Relaxed structures: TiW

One point defect at a time was put into TiW: Ti vacancy (next to 6 Ti and 8 W); Ti vacancy (next to 8 Ti and 6 W); W vacancy (next to 8 Ti and 6 W). The perfect cell has 32 atoms. Its lattice was held, and the atoms relaxed.

TiW (Pmmn), relaxed in r2SCAN:
{"group": "Pmmn", "origin": 2, "cell": {"a": 4.503, "b": 6.36, "c": 9.035}, "sites": [["Ti", "2a", 0.25, 0.25, 0.3564], ["Ti", "2a", 0.25, 0.25, 0.8802], ["Ti", "4e", 0.25, 0.0016, 0.6184], ["W", "2b", 0.25, 0.75, 0.3616], ["W", "2b", 0.25, 0.75, 0.8795], ["W", "4e", 0.25, 0.5015, 0.1256]]}

TiW (Pmmn), relaxed in PBEsol:
{"group": "Pmmn", "origin": 2, "cell": {"a": 4.461, "b": 6.303, "c": 8.984}, "sites": [["Ti", "2a", 0.25, 0.25, 0.3587], ["Ti", "2a", 0.25, 0.25, 0.8796], ["Ti", "4e", 0.25, 0.0027, 0.6185], ["W", "2b", 0.25, 0.75, 0.3639], ["W", "2b", 0.25, 0.75, 0.879], ["W", "4e", 0.25, 0.5013, 0.1257]]}

A neutral Ti vacancy (next to 6 Ti and 8 W) in TiW (Pmmn), 32-atom cell, relaxed in r2SCAN:
{"group": "Fmm2", "cell": {"a": 9.006, "b": 12.721, "c": 18.071}, "sites": [["Ti", "4a", 0, 0, 0.1789], ["Ti", "4a", 0, 0, 0.4423], ["Ti", "4a", 0, 0, 0.9378], ["Ti", "8b", 0.25, 0.25, 0.062], ["Ti", "8b", 0.25, 0.25, 0.3169], ["Ti", "8c", 0, 0.1184, 0.8042], ["Ti", "8c", 0, 0.1256, 0.3092], ["Ti", "16e", 0.2368, 0.1183, 0.6897], ["W", "8c", 0, 0.1216, 0.5692], ["W", "8c", 0, 0.1265, 0.0621], ["W", "8c", 0, 0.2425, 0.1824], ["W", "8c", 0, 0.2497, 0.9396], ["W", "8d", 0.2458, 0, 0.3218], ["W", "8d", 0.2464, 0, 0.0585], ["W", "16e", 0.2484, 0.1258, 0.4377]]}

A neutral Ti vacancy (next to 6 Ti and 8 W) in TiW (Pmmn), 32-atom cell, relaxed in PBEsol:
{"group": "Fmm2", "cell": {"a": 8.922, "b": 12.606, "c": 17.967}, "sites": [["Ti", "4a", 0, 0, 0.1802], ["Ti", "4a", 0, 0, 0.4418], ["Ti", "4a", 0, 0, 0.9379], ["Ti", "8b", 0.25, 0.25, 0.062], ["Ti", "8b", 0.25, 0.25, 0.3162], ["Ti", "8c", 0, 0.1187, 0.8053], ["Ti", "8c", 0, 0.1257, 0.3092], ["Ti", "16e", 0.2371, 0.119, 0.6897], ["W", "8c", 0, 0.1219, 0.5687], ["W", "8c", 0, 0.1264, 0.0624], ["W", "8c", 0, 0.2426, 0.1834], ["W", "8c", 0, 0.2496, 0.9393], ["W", "8d", 0.2454, 0, 0.3203], ["W", "8d", 0.2468, 0, 0.0589], ["W", "16e", 0.2487, 0.1258, 0.4376]]}

A neutral Ti vacancy (next to 8 Ti and 6 W) in TiW (Pmmn), 32-atom cell, relaxed in r2SCAN:
31
Lattice="-4.5029 6.3603 0 -4.5029 -6.3603 0 4.5029 0 9.0355" pbc="T T T"
W -4.503 -3.203 1.065
W -6.78 -1.589 1.118
W -2.225 -1.589 1.118
Ti 0 0.01 1.092
W -4.503 3.199 1.068
W -6.768 1.596 1.176
W -2.237 1.596 1.176
Ti -4.503 -0.084 1.288
W -6.729 -0.006 3.283
W -2.277 -0.006 3.283
Ti -2.746 -2.858 3.364
Ti 0 -1.598 3.446
Ti 0 1.473 3.432
Ti -4.503 1.836 3.408
Ti -1.757 3.503 3.364
Ti -4.503 -0.32 5.106
Ti -2.168 -4.791 5.598
Ti -2.335 1.569 5.598
Ti -2.186 -1.615 5.691
W 0 3.148 5.731
Ti -2.317 4.745 5.691
W 0 -3.176 5.779
Ti 0 0.026 5.809
W 0 -4.828 7.85
W 0 -1.621 7.923
W 0 1.566 7.939
W 0 4.752 7.857
Ti -2.255 -3.246 7.959
W -2.24 -0.016 7.976
W 2.24 -0.016 7.976
Ti -2.248 3.115 7.959

A neutral Ti vacancy (next to 8 Ti and 6 W) in TiW (Pmmn), 32-atom cell, relaxed in PBEsol:
31
Lattice="-4.4612 6.303 0 -4.4612 -6.303 0 4.4612 0 8.9835" pbc="T T T"
W -4.461 -3.174 1.065
W -6.715 -1.574 1.113
W -2.208 -1.574 1.113
Ti 0 0.006 1.091
W -4.461 3.163 1.078
W -6.703 1.58 1.165
W -2.219 1.58 1.165
Ti -4.461 -0.076 1.275
Ti -2.713 -2.842 3.347
W -6.673 -0.001 3.291
W -2.249 -0.001 3.291
Ti -1.748 3.461 3.347
Ti 0 -1.584 3.425
Ti 0 1.466 3.408
Ti -4.461 1.812 3.393
Ti -4.461 -0.321 5.091
Ti -2.157 -4.746 5.569
Ti -2.304 1.557 5.569
W 0 -3.151 5.732
Ti -2.166 -1.596 5.655
Ti 0 0.027 5.738
W 0 3.117 5.685
Ti -2.295 4.707 5.655
W 0 -4.784 7.806
W 0 4.709 7.818
Ti -2.235 -3.212 7.911
W 0 -1.603 7.871
W -2.22 -0.015 7.922
W 2.22 -0.015 7.922
W 0 1.55 7.891
Ti -2.226 3.091 7.911

A neutral W vacancy (next to 8 Ti and 6 W) in TiW (Pmmn), 32-atom cell, relaxed in r2SCAN:
{"group": "Fmm2", "cell": {"a": 9.006, "b": 12.721, "c": 18.071}, "sites": [["Ti", "8c", 0, 0.1148, 0.5686], ["Ti", "8c", 0, 0.1316, 0.0597], ["Ti", "8c", 0, 0.2385, 0.432], ["Ti", "8c", 0, 0.2478, 0.1905], ["Ti", "8d", 0.2337, 0, 0.0653], ["Ti", "8d", 0.2483, 0, 0.3101], ["Ti", "16e", 0.2434, 0.1275, 0.9388], ["W", "4a", 0, 0, 0.1902], ["W", "4a", 0, 0, 0.4347], ["W", "4a", 0, 0, 0.9286], ["W", "8b", 0.25, 0.25, 0.0708], ["W", "8b", 0.25, 0.25, 0.3089], ["W", "8c", 0, 0.1224, 0.8096], ["W", "8c", 0, 0.1243, 0.3127], ["W", "16e", 0.2473, 0.1238, 0.6863]]}

A neutral W vacancy (next to 8 Ti and 6 W) in TiW (Pmmn), 32-atom cell, relaxed in PBEsol:
{"group": "Fmm2", "cell": {"a": 8.922, "b": 12.606, "c": 17.967}, "sites": [["Ti", "8c", 0, 0.1145, 0.5683], ["Ti", "8c", 0, 0.1326, 0.061], ["Ti", "8c", 0, 0.2392, 0.4332], ["Ti", "8c", 0, 0.2484, 0.1904], ["Ti", "8d", 0.234, 0, 0.0638], ["Ti", "8d", 0.2491, 0, 0.3103], ["Ti", "16e", 0.2438, 0.1272, 0.9385], ["W", "4a", 0, 0, 0.1901], ["W", "4a", 0, 0, 0.4351], ["W", "4a", 0, 0, 0.9299], ["W", "8b", 0.25, 0.25, 0.0695], ["W", "8b", 0.25, 0.25, 0.3092], ["W", "8c", 0, 0.1229, 0.8099], ["W", "8c", 0, 0.1246, 0.3129], ["W", "16e", 0.2473, 0.1231, 0.6861]]}
